Relaxed structures from a DFT study of 2H-MoS2 (P63/mmc) with Ta on 2% of the Mo sites (3.7×10²⁰ cm⁻³); bulk layered crystal, periodic array of neutral dopants, at the undoped r2SCAN+rVV10 lattice

They can include metastable forms, forms that only their symmetry keeps from distorting, and reference structures, such as a clean host or a free molecule. Many lattices were held, and may come from another functional.

A doped cell (49 Mo, 100 S and 1 Ta atoms), relaxed in r2SCAN+rVV10 on the undoped crystal's lattice:
150
Lattice="0 0 -12.4361 7.933 -13.7404 0 -7.933 -13.7404 0" pbc="T T T"
S 0 -23.783 -10.898
S -1.589 -21.058 -10.885
S 1.589 -21.058 -10.885
S -3.171 -18.319 -10.885
S 0 -18.317 -10.885
S 3.171 -18.319 -10.885
S -4.752 -15.58 -10.885
S -1.584 -15.574 -10.885
S 1.584 -15.574 -10.885
S 4.752 -15.58 -10.885
S -6.317 -12.841 -10.898
S -3.162 -12.827 -10.885
S 0 -12.827 -10.885
S 3.162 -12.827 -10.885
S 6.317 -12.841 -10.898
S -4.758 -10.075 -10.88
S -1.586 -10.077 -10.883
S 1.586 -10.077 -10.883
S 4.758 -10.075 -10.88
S -3.173 -7.327 -10.883
S 0 -7.328 -10.883
S 3.173 -7.327 -10.883
S -1.588 -4.581 -10.883
S 1.588 -4.581 -10.883
S 0 -1.835 -10.88
Ta 0 -25.649 -9.327
Mo -1.596 -22.882 -9.327
Mo 1.596 -22.882 -9.327
Mo -3.173 -20.146 -9.327
Mo 0 -20.146 -9.327
Mo 3.173 -20.146 -9.327
Mo -4.754 -17.407 -9.327
Mo -1.585 -17.403 -9.327
Mo 1.585 -17.403 -9.327
Mo 4.754 -17.407 -9.327
Mo -6.335 -14.674 -9.327
Mo -3.168 -14.66 -9.327
Mo 0 -14.659 -9.327
Mo 3.168 -14.66 -9.327
Mo 6.335 -14.674 -9.327
Mo -4.739 -11.91 -9.327
Mo -1.581 -11.912 -9.327
Mo 1.581 -11.912 -9.327
Mo 4.739 -11.91 -9.327
Mo -3.172 -9.16 -9.327
Mo 0 -9.161 -9.327
Mo 3.172 -9.16 -9.327
Mo -1.587 -6.412 -9.327
Mo 1.587 -6.412 -9.327
Mo 0 -3.665 -9.327
S 0 -23.783 -7.757
S -1.589 -21.058 -7.769
S 1.589 -21.058 -7.769
S -3.171 -18.319 -7.769
S 0 -18.317 -7.769
S 3.171 -18.319 -7.769
S -4.752 -15.58 -7.769
S -1.584 -15.574 -7.769
S 1.584 -15.574 -7.769
S 4.752 -15.58 -7.769
S -6.317 -12.841 -7.757
S -3.162 -12.827 -7.769
S 0 -12.827 -7.769
S 3.162 -12.827 -7.769
S 6.317 -12.841 -7.757
S -4.758 -10.075 -7.774
S -1.586 -10.077 -7.771
S 1.586 -10.077 -7.771
S 4.758 -10.075 -7.774
S -3.173 -7.327 -7.771
S 0 -7.328 -7.771
S 3.173 -7.327 -7.771
S -1.588 -4.581 -7.771
S 1.588 -4.581 -7.771
S 0 -1.835 -7.774
S 0 -25.649 -4.667
S -1.587 -22.901 -4.667
S 1.587 -22.901 -4.667
S -3.173 -20.153 -4.667
S 0 -20.153 -4.667
S 3.173 -20.153 -4.667
S -4.76 -17.404 -4.667
S -1.587 -17.405 -4.666
S 1.587 -17.405 -4.666
S 4.76 -17.404 -4.667
S -6.347 -14.656 -4.667
S -3.174 -14.656 -4.667
S 0 -14.656 -4.666
S 3.174 -14.656 -4.667
S 6.347 -14.656 -4.667
S -4.76 -11.908 -4.667
S -1.587 -11.908 -4.667
S 1.587 -11.908 -4.667
S 4.76 -11.908 -4.667
S -3.173 -9.16 -4.667
S 0 -9.16 -4.667
S 3.173 -9.16 -4.667
S -1.587 -6.412 -4.667
S 1.587 -6.412 -4.667
S 0 -3.664 -4.667
Mo 0 -23.817 -3.109
Mo -1.587 -21.069 -3.109
Mo 1.587 -21.069 -3.109
Mo -3.174 -18.321 -3.109
Mo 0 -18.321 -3.109
Mo 3.174 -18.321 -3.109
Mo -4.76 -15.572 -3.109
Mo -1.587 -15.572 -3.109
Mo 1.587 -15.572 -3.109
Mo 4.76 -15.572 -3.109
Mo -6.347 -12.824 -3.109
Mo -3.174 -12.824 -3.109
Mo 0 -12.824 -3.109
Mo 3.174 -12.824 -3.109
Mo 6.347 -12.824 -3.109
Mo -4.76 -10.076 -3.109
Mo -1.587 -10.076 -3.109
Mo 1.587 -10.076 -3.109
Mo 4.76 -10.076 -3.109
Mo -3.173 -7.328 -3.109
Mo 0 -7.328 -3.109
Mo 3.173 -7.328 -3.109
Mo -1.586 -4.58 -3.109
Mo 1.586 -4.58 -3.109
Mo 0 -1.832 -3.109
S 0 -25.649 -1.551
S -1.587 -22.901 -1.551
S 1.587 -22.901 -1.551
S -3.173 -20.153 -1.551
S 0 -20.153 -1.551
S 3.173 -20.153 -1.551
S -4.76 -17.404 -1.551
S -1.587 -17.405 -1.552
S 1.587 -17.405 -1.552
S 4.76 -17.404 -1.551
S -6.347 -14.656 -1.551
S -3.174 -14.656 -1.551
S 0 -14.656 -1.552
S 3.174 -14.656 -1.551
S 6.347 -14.656 -1.551
S -4.76 -11.908 -1.551
S -1.587 -11.908 -1.551
S 1.587 -11.908 -1.551
S 4.76 -11.908 -1.551
S -3.173 -9.16 -1.551
S 0 -9.16 -1.551
S 3.173 -9.16 -1.551
S -1.587 -6.412 -1.551
S 1.587 -6.412 -1.551
S 0 -3.664 -1.551
